Hf2TiSiN4O2 (P1)

Hf2TiSiN4O2 was built from GeSiN2O (P21; itself made from Si2N2O by substitution) by replacing 50% of the Si by Ti in an ordered pattern, then replacing Ge by Hf.

We optimised the atoms and lattice with plane-wave PBEsol in VASP. For comparison we relaxed it with r2SCAN (VASP).

Computing times, on virtual CPUs of a shared server
Method | k-points | One run
PBEsol (VASP) | 5×5×5 | 2.3 min on 2 CPUs
r2SCAN (VASP) | 5×5×5 | 3.9 min on 4 CPUs
One run is the wall time to compute the 10-atom cell from scratch, at fixed geometry with those k-points, plus any analysis of its bands, orbitals and charges, which differs between methods.

An atom moved by 0.8 Å as the cell relaxed, so its bonds may not be those that it was built with.

data_Hf2TiSiN4O2
_symmetry_space_group_name_H-M 'P1'
_symmetry_Int_Tables_number 1
_cell_length_a 5.42
_cell_length_b 5.422
_cell_length_c 5.806
_cell_angle_alpha 87.46
_cell_angle_beta 62.46
_cell_angle_gamma 82.72
loop_
_atom_site_label
_atom_site_fract_x
_atom_site_fract_y
_atom_site_fract_z
N1 0.2677 0.415 0.5086
N2 0.709 0.9749 0.5047
N3 0.2169 0.9192 0.5078
N4 0.7677 0.452 0.4563
O1 0.2886 0.7042 0.9685
O2 0.7297 0.2086 0.0526
Ti1 0.431 0.7111 0.6224
Si1 0.6003 0.2386 0.37
Hf1 0.9151 0.1986 0.6703
Hf2 0.0739 0.6924 0.3389

Hf has 4 N at 1.98 to 2.25 and 1 O at 1.92 to 1.97 Å; Ti has 4 N at 1.84 to 2.19 and 1 O at 1.79 Å; Si has 3 N at 1.76 to 1.78 and 1 O at 1.65 Å.

Property | Method and value
Band gap (eV) | PBEsol gives 1.97, r2SCAN gives 2.49
Formation energy (eV/atom) | PBEsol gives −2.001, r2SCAN gives −2.154
Volume per atom (Å³) | PBEsol gives 15.01, r2SCAN gives 15.17
Harmonic-mean hole mass (m_e) | PBEsol gives 0.70, r2SCAN gives 0.85

In PBEsol the gap is direct; the valence edge is mainly N p; the conduction edge is mainly Ti d and Hf d.

The machine-learned potential MACE-MPA-0 relaxes the crystal into a higher symmetry, or very nearly so.